Relaxed structures: Nb4ZnSnC2

One point defect at a time was put into Nb4ZnSnC2: C vacancy; Sn-on-Nb antisite (site 1 of 2); Zn-on-Sn antisite. The perfect cell has 32 atoms. Its lattice was held, and the atoms relaxed.

Nb4ZnSnC2 (P-6m2), relaxed in r2SCAN+D3(BJ)-ATM:
{"group": "P-6m2", "cell": {"a": 3.185, "c": 13.709}, "sites": [["C", "2h", "1/3", "2/3", 0.2422], ["Nb", "2g", 0, 0, 0.33], ["Nb", "2i", "2/3", "1/3", 0.1583], ["Sn", "1f", "2/3", "1/3", 0.5], ["Zn", "1a", 0, 0, 0]]}

A neutral C vacancy in Nb4ZnSnC2 (P-6m2), 32-atom cell, relaxed in r2SCAN:
{"group": "P3m1", "cell": {"a": 6.389, "c": 13.751}, "sites": [["C", "1b", "1/3", "2/3", 0.7582], ["C", "3d", 0.3333, 0.1667, 0.7575], ["C", "3d", 0.3337, 0.1669, 0.2414], ["Nb", "1a", 0, 0, 0.3281], ["Nb", "1a", 0, 0, 0.6703], ["Nb", "1c", "2/3", "1/3", 0.159], ["Nb", "1c", "2/3", "1/3", 0.8408], ["Nb", "3d", 0.0015, 0.5008, 0.3305], ["Nb", "3d", 0.1661, 0.3321, 0.8415], ["Nb", "3d", 0.171, 0.3421, 0.1596], ["Nb", "3d", 0.5001, 0.0002, 0.6698], ["Sn", "1c", "2/3", "1/3", 0.4964], ["Sn", "3d", 0.1664, 0.3328, 0.5004], ["Zn", "1a", 0, 0, 0.0046], ["Zn", "3d", 0.5005, 0.0009, 0.9994]]}

A neutral C vacancy in Nb4ZnSnC2 (P-6m2), 32-atom cell, relaxed in PBEsol:
{"group": "P3m1", "cell": {"a": 6.341, "c": 13.667}, "sites": [["C", "1a", 0, 0, 0.758], ["C", "3d", 0.0001, 0.5001, 0.7577], ["C", "3d", 0.0004, 0.5002, 0.2414], ["Nb", "1b", "1/3", "2/3", 0.1587], ["Nb", "1b", "1/3", "2/3", 0.8414], ["Nb", "1c", "2/3", "1/3", 0.328], ["Nb", "1c", "2/3", "1/3", 0.6705], ["Nb", "3d", 0.1666, 0.3333, 0.3304], ["Nb", "3d", 0.1668, 0.3336, 0.67], ["Nb", "3d", 0.3261, 0.163, 0.1591], ["Nb", "3d", 0.3342, 0.1671, 0.8417], ["Sn", "1b", "1/3", "2/3", 0.4968], ["Sn", "3d", 0.3336, 0.1668, 0.5001], ["Zn", "1c", "2/3", "1/3", 0.004], ["Zn", "3d", 0.1657, 0.3314, 0.9997]]}

A neutral C vacancy in Nb4ZnSnC2 (P-6m2), 32-atom cell, relaxed in r2SCAN+D3(BJ)-ATM:
{"group": "P3m1", "cell": {"a": 6.369, "c": 13.709}, "sites": [["C", "1a", 0, 0, 0.7584], ["C", "3d", 0.0002, 0.5001, 0.2412], ["C", "3d", 0.5, 0.0001, 0.7576], ["Nb", "1b", "1/3", "2/3", 0.1585], ["Nb", "1b", "1/3", "2/3", 0.8413], ["Nb", "1c", "2/3", "1/3", 0.3283], ["Nb", "1c", "2/3", "1/3", 0.6701], ["Nb", "3d", 0.1658, 0.3317, 0.3306], ["Nb", "3d", 0.1667, 0.3335, 0.6697], ["Nb", "3d", 0.3242, 0.1621, 0.1589], ["Nb", "3d", 0.3345, 0.1672, 0.8421], ["Sn", "1b", "1/3", "2/3", 0.4965], ["Sn", "3d", 0.3339, 0.1669, 0.5004], ["Zn", "1c", "2/3", "1/3", 0.0045], ["Zn", "3d", 0.1678, 0.3356, 0.9994]]}

A neutral Sn-on-Nb antisite (site 1 of 2) in Nb4ZnSnC2 (P-6m2), 32-atom cell, relaxed in r2SCAN:
{"group": "P3m1", "cell": {"a": 6.389, "c": 13.751}, "sites": [["C", "1b", "1/3", "2/3", 0.2427], ["C", "1b", "1/3", "2/3", 0.7596], ["C", "3d", 0.3341, 0.1671, 0.7603], ["C", "3d", 0.3416, 0.1708, 0.2369], ["Nb", "1a", 0, 0, 0.6679], ["Nb", "1c", "2/3", "1/3", 0.1493], ["Nb", "1c", "2/3", "1/3", 0.8473], ["Nb", "3d", 0.1661, 0.3323, 0.8426], ["Nb", "3d", 0.1668, 0.3337, 0.1561], ["Nb", "3d", 0.5009, 0.0019, 0.6748], ["Nb", "3d", 0.5031, 0.0062, 0.3251], ["Sn", "1a", 0, 0, 0.3344], ["Sn", "1c", "2/3", "1/3", 0.4984], ["Sn", "3d", 0.1712, 0.3424, 0.5056], ["Zn", "1a", 0, 0, 0.9996], ["Zn", "3d", 0.0101, 0.505, 0.9988]]}

A neutral Sn-on-Nb antisite (site 1 of 2) in Nb4ZnSnC2 (P-6m2), 32-atom cell, relaxed in PBEsol:
{"group": "P3m1", "cell": {"a": 6.341, "c": 13.667}, "sites": [["C", "1b", "1/3", "2/3", 0.2423], ["C", "1b", "1/3", "2/3", 0.7596], ["C", "3d", 0.3335, 0.1668, 0.7602], ["C", "3d", 0.3413, 0.1707, 0.2369], ["Nb", "1a", 0, 0, 0.6688], ["Nb", "1c", "2/3", "1/3", 0.15], ["Nb", "1c", "2/3", "1/3", 0.8466], ["Nb", "3d", 0.1663, 0.3325, 0.8429], ["Nb", "3d", 0.1669, 0.3338, 0.1559], ["Nb", "3d", 0.5009, 0.0017, 0.6745], ["Nb", "3d", 0.5028, 0.0056, 0.3252], ["Sn", "1a", 0, 0, 0.3344], ["Sn", "1c", "2/3", "1/3", 0.4986], ["Sn", "3d", 0.171, 0.342, 0.5056], ["Zn", "1a", 0, 0, 0.9996], ["Zn", "3d", 0.0075, 0.5037, 0.9987]]}

A neutral Sn-on-Nb antisite (site 1 of 2) in Nb4ZnSnC2 (P-6m2), 32-atom cell, relaxed in r2SCAN+D3(BJ)-ATM:
{"group": "P3m1", "cell": {"a": 6.369, "c": 13.709}, "sites": [["C", "1b", "1/3", "2/3", 0.2426], ["C", "1b", "1/3", "2/3", 0.7596], ["C", "3d", 0.3342, 0.1671, 0.7604], ["C", "3d", 0.3415, 0.1708, 0.2369], ["Nb", "1a", 0, 0, 0.6678], ["Nb", "1c", "2/3", "1/3", 0.1489], ["Nb", "1c", "2/3", "1/3", 0.8477], ["Nb", "3d", 0.1662, 0.3323, 0.8431], ["Nb", "3d", 0.1668, 0.3336, 0.1557], ["Nb", "3d", 0.501, 0.002, 0.6745], ["Nb", "3d", 0.5031, 0.0062, 0.3256], ["Sn", "1a", 0, 0, 0.3343], ["Sn", "1c", "2/3", "1/3", 0.4985], ["Sn", "3d", 0.1711, 0.3422, 0.5055], ["Zn", "1a", 0, 0, 0.9996], ["Zn", "3d", 0.0107, 0.5053, 0.9988]]}

A neutral Zn-on-Sn antisite in Nb4ZnSnC2 (P-6m2), 32-atom cell, relaxed in r2SCAN:
{"group": "P-6m2", "cell": {"a": 6.389, "c": 13.751}, "sites": [["C", "2i", "2/3", "1/3", 0.244], ["C", "6n", 0.1666, 0.3332, 0.2433], ["Nb", "2g", 0, 0, 0.1594], ["Nb", "2h", "1/3", "2/3", 0.3313], ["Nb", "6n", 0.3311, 0.1656, 0.3314], ["Nb", "6n", 0.5002, 0.0005, 0.1597], ["Sn", "3k", 0.5005, 0.001, 0.5], ["Zn", "1b", 0, 0, 0.5], ["Zn", "1c", "1/3", "2/3", 0], ["Zn", "3j", 0.3338, 0.1669, 0]]}

A neutral Zn-on-Sn antisite in Nb4ZnSnC2 (P-6m2), 32-atom cell, relaxed in PBEsol:
{"group": "P-6m2", "cell": {"a": 6.341, "c": 13.667}, "sites": [["C", "2i", "2/3", "1/3", 0.2441], ["C", "6n", 0.1666, 0.3332, 0.2433], ["Nb", "2g", 0, 0, 0.1593], ["Nb", "2h", "1/3", "2/3", 0.331], ["Nb", "6n", 0.3312, 0.1656, 0.3313], ["Nb", "6n", 0.5003, 0.0005, 0.1595], ["Sn", "3k", 0.5005, 0.001, 0.5], ["Zn", "1b", 0, 0, 0.5], ["Zn", "1c", "1/3", "2/3", 0], ["Zn", "3j", 0.3336, 0.1668, 0]]}

A neutral Zn-on-Sn antisite in Nb4ZnSnC2 (P-6m2), 32-atom cell, relaxed in r2SCAN+D3(BJ)-ATM:
{"group": "P-6m2", "cell": {"a": 6.369, "c": 13.709}, "sites": [["C", "2i", "2/3", "1/3", 0.2438], ["C", "6n", 0.1666, 0.3332, 0.2432], ["Nb", "2g", 0, 0, 0.1588], ["Nb", "2h", "1/3", "2/3", 0.3314], ["Nb", "6n", 0.3311, 0.1655, 0.3316], ["Nb", "6n", 0.5002, 0.0005, 0.1591], ["Sn", "3k", 0.5005, 0.0009, 0.5], ["Zn", "1b", 0, 0, 0.5], ["Zn", "1c", "1/3", "2/3", 0], ["Zn", "3j", 0.3335, 0.1667, 0]]}
